Computed properties of NbRu3Al2 (Cmmm)

The starting structure is that of RuAl (Pm-3m), with 1/3 of the Al replaced by Nb in one ordered arrangement.

Method
We optimised the atoms and lattice with plane-wave PBEsol in VASP, keeping the symmetry. For comparison we relaxed it with the machine-learned potential PET-OMat-S.

Computing times, on virtual CPUs of a shared server
Method | k-points | One run
PBEsol (VASP) | 9×9×12 | 3.5 min on 2 CPUs
PET-OMat-S | n/a | under 1 s on 1 CPU
One run is the wall time to compute the 6-atom cell from scratch, at fixed geometry with those k-points, plus any analysis of its bands, orbitals and charges, which differs between methods.

The density of states is a broadened average over interpolated bands, and can be 20% or more from the value at the Fermi level itself.

Structure
The crystal is orthorhombic (Cmmm). Its primitive cell in JSON:
{"lattice_angstrom": [[2.1431, -6.3668, 0.0], [2.1431, 6.3668, 0.0], [0.0, 0.0, 3.0716]], "species": ["Al", "Al", "Nb", "Ru", "Ru", "Ru"], "fractional": [[0.6665, 0.3335, 0.0], [0.3335, 0.6665, 0.0], [0.0, 0.0, 0.0], [0.5, 0.5, 0.5], [0.1688, 0.8312, 0.5], [0.8312, 0.1688, 0.5]]}

Properties
Property | PBEsol | PET-OMat-S
Formation energy (eV/atom) | −0.616 | −0.607
Volume per atom (Å³) | 13.97 | 14.46
Bulk modulus (GPa) | n/a | 212
Density of states at E_F (states/eV per atom) | 0.36 | n/a

It has no band gap in PBEsol, and the states at the Fermi level are mainly Ru d.

Stability
At 0 K, PET-OMat-S finds no imaginary vibration in a supercell of 12 atoms.